Tetragonal SrNbIr from first principles

The starting structure is a calculated one from the Alexandria database (agm001048965).

The geometry is from r2SCAN (our DFT code, 500 eV cutoff) under symmetry constraints. Single-point runs followed with the hybrid HSE06 (our DFT code). Values from PBEsol (our DFT code) and the machine-learned potential PET-OMat-S follow a separate relaxation.

Computing times, on virtual CPUs of a shared AMD EPYC server
Method | k-points | One run
r2SCAN (our DFT code) | 8×8×5 | 45 s on 1 CPU
r2SCAN (VASP) | 8×8×5 | not given
PBEsol (our DFT code) | 8×8×5 | 26 s on 1 CPU
r2SCAN+D3(BJ) (our DFT code) | 8×8×5 | 22 s on 1 CPU
MS-PBEl (VASP) | 8×8×5 | not given
HSE06 (our DFT code) | 8×8×5 | 66 s on 6 CPUs
PET-OMat-S | n/a | under 1 s on 1 CPU
PBEsol+DMFT (w2dynamics) | 8×8×6 | not given
One run is the wall time to compute the 6-atom cell from scratch, at fixed geometry with those k-points, plus any analysis of its bands, orbitals and charges, which differs between methods. DMFT's k-points and times are for primitive cells, which can have fewer atoms, and one run covers its bands and all the iterations of its loop.

HSE06 tends to make a metal's bands too wide and its moments too large, so a GGA is often nearer to measurement. The density of states is a broadened average over interpolated bands, and can be 20% or more from the value at the Fermi level itself.

The crystal is tetragonal (P4/nmm). Its primitive cell in POSCAR format:
SrNbIr
1.0
4.5604 0 0
0 4.5604 0
0 0 7.3472
Sr Nb Ir
2 2 2
Direct
0.5 0 0.3547
0 0.5 0.6453
0 0 0
0.5 0.5 0
0.5 0 0.8379
0 0.5 0.1621

Property | r2SCAN | HSE06 | PBEsol | PET-OMat-S
Formation energy (eV/atom) | −0.398 | n/a | −0.271 | −0.322
Volume per atom (Å³) | 25.47 | n/a | 24.74 | 25.99
Bulk modulus (GPa) | n/a | n/a | 66 | 54
Density of states at E_F (states/eV per atom) | 0.75 | 0.60 | 0.80 | n/a
Shear modulus (GPa) | n/a | n/a | 31 | 26
Debye temperature from elasticity (K) | n/a | n/a | 221 | 202
Highest phonon at Γ (cm⁻¹) | n/a | n/a | 248 | 242

It has no band gap in r2SCAN. It has none in HSE06 either. Dynamical mean-field theory (PBEsol+DMFT in w2dynamics; U = 3 eV and J = 0.48 eV on Nb d) describes the paramagnet at 600 K. Such results depend on U and J. The paramagnet is a Fermi liquid. It has a mass enhancement of 1.1 and no large unscreened d moment.

At 0 K, PBEsol finds no imaginary vibration at the zone centre.